Crystal record: Ru2CoCuAl4 (R-3m)

This crystal was derived from Ru2CoNiAl4 (R-3m; itself made from RuNiAl2 by substitution) by replacing Ni by Cu.

Method
Structure relaxed by PBEsol in the program GPAW. Relaxed separately: the machine-learned potential PET-OMat-S and LDA (VASP).

Computing times, on virtual CPUs of a shared server
Method | k-points | One run
PBEsol (GPAW) | 11×11×11 | 3.2 min on 8 CPUs
LDA (VASP) | 11×11×11 | not given
r2SCAN (VASP) | 11×11×11 | not given
PET-OMat-S | n/a | under 1 s on 1 CPU
One run is the wall time to compute the 8-atom cell from scratch, at fixed geometry with those k-points, plus any analysis of its bands, orbitals and charges, which differs between methods.

The density of states is a broadened average over interpolated bands, and can be 20% or more from the value at the Fermi level itself. The properties listed below are for a state with no moment on Co.

Properties
Formation energy (eV/atom): PBEsol gives −0.534, PET-OMat-S gives −0.548, LDA gives −0.577
Volume per atom (Å³): PBEsol gives 12.67, PET-OMat-S gives 12.96, LDA gives 12.33
Bulk modulus (GPa): PET-OMat-S gives 172
Density of states at E_F (states/eV per atom): PBEsol gives 0.43, LDA gives 0.41

It has no band gap in PBEsol, and the states at the Fermi level are mainly Ru d and Co d.

Stability
At 0 K, PET-OMat-S finds no imaginary vibration in a supercell of 32 atoms.

Structure
The crystal is trigonal (R-3m). Its primitive cell in extended XYZ format, in Å:
8
Lattice="-2.0798 -3.6023 0 -4.1596 0 0 0 2.4015 -6.7662" pbc="T T T"
Al -2.08 1.201 -5.985
Al -2.08 -1.201 -4.305
Al -4.16 0 -2.461
Al -4.16 -2.402 -0.782
Co 0 0 0
Cu -2.08 1.201 -3.383
Ru -4.16 0 -5.03
Ru -2.08 -1.201 -1.737